Relaxed structures: Ru2Pt

Films of Ru2Pt with (001) faces were cut to different thicknesses. Each has the bulk's composition, and bare surfaces. Indices refer to the conventional cell of the ordered crystal (Immm). On the cubic axes of the simpler crystal in which Ru and Pt aren't told apart, (001) is of the type {110}. The in-plane lattice was held at the bulk's, and all atoms relaxed.

The (001) surface of Ru2Pt (Immm), 4.1 Å film, relaxed in PBEsol (GPAW):
3
Lattice="2.6936 0 0 0 3.7853 0 0 0 15.8527" pbc="T T F"
Ru 0 0 6.692
Pt 1.347 1.893 7.926
Ru 0 0 9.161

The (001) surface of Ru2Pt (Immm), 8.2 Å film, relaxed in PBEsol (GPAW):
6
Lattice="2.6936 0 0 0 3.7853 0 0 0 19.9318" pbc="T T F"
Ru 0 0 6.727
Pt 1.347 1.893 7.907
Ru 0 0 9.309
Ru 1.347 1.893 10.622
Pt 0 0 12.024
Ru 1.347 1.893 13.205

The (001) surface of Ru2Pt (Immm), 12.2 Å film, relaxed in PBEsol (GPAW):
9
Lattice="2.6936 0 0 0 3.7853 0 0 0 24.0108" pbc="T T F"
Ru 0 0 6.739
Pt 1.347 1.893 7.894
Ru 0 0 9.333
Ru 1.347 1.893 10.627
Pt 0 0 12.005
Ru 1.347 1.893 13.384
Ru 0 0 14.678
Pt 1.347 1.893 16.116
Ru 0 0 17.272

The (001) surface of Ru2Pt (Immm), 16.3 Å film, relaxed in PBEsol (GPAW):
12
Lattice="2.6936 0 0 0 3.7853 0 0 0 28.0899" pbc="T T F"
Ru 0 0 6.738
Pt 1.347 1.893 7.893
Ru 0 0 9.343
Ru 1.347 1.893 10.618
Pt 0 0 12.008
Ru 1.347 1.893 13.405
Ru 0 0 14.684
Pt 1.347 1.893 16.082
Ru 0 0 17.471
Ru 1.347 1.893 18.747
Pt 0 0 20.197
Ru 1.347 1.893 21.352
